CdIn5Zn2 (I4/mmm)

This crystal was modelled from MgAg5Zn2 (I4/mmm) by replacing Mg by Cd, then replacing Ag by In.

VASP relaxed the cell in r2SCAN, with PBE PAW potentials (Zn, Cd, In_d), a 450 eV cutoff, Gaussian smearing of 0.1 eV. A copy was also relaxed with PBEsol (VASP).

Computing times, on virtual CPUs of a shared AMD EPYC server
Method | k-points | One run
r2SCAN (VASP) | 9×9×9 | not given
r2SCAN (GPAW) | 9×9×9 | 12 min on 8 CPUs
PBEsol (VASP) | 9×9×9 | not given
One run is the wall time to compute the 8-atom cell from scratch, at fixed geometry with those k-points, plus any analysis of its bands, orbitals and charges, which differs between methods.

The cell's proportions changed by 43% as it relaxed. A machine-learned potential finds that this structure, once disturbed, distorts and gains at least 31 meV per atom. In a related crystal, the density of states at E_F still moved on a denser k-mesh. The density of states is a broadened average over interpolated bands, and can be 20% or more from the value at the Fermi level itself.

Formation energy (eV/atom): r2SCAN gives 0.109, PBEsol gives 0.099
Volume per atom (Å³): r2SCAN gives 22.78, PBEsol gives 22.28
Density of states at E_F (states/eV per atom): r2SCAN gives 0.44, PBEsol gives 0.45

It has no band gap in r2SCAN. The machine-learned potential PET-OMat-S has no result, as it relaxes the parent to another structure.

In r2SCAN it is unstable against its elements.

data_CdIn5Zn2
_symmetry_space_group_name_H-M 'I4/mmm'
_symmetry_Int_Tables_number 139
_cell_length_a 6.427
_cell_length_b 6.427
_cell_length_c 8.822
_cell_angle_alpha 90
_cell_angle_beta 90
_cell_angle_gamma 90
loop_
_atom_site_label
_atom_site_fract_x
_atom_site_fract_y
_atom_site_fract_z
Cd1 0 0 0
Zn1 0 0.5 0
In1 0 0 0.5
In2 0.25 0.25 0.25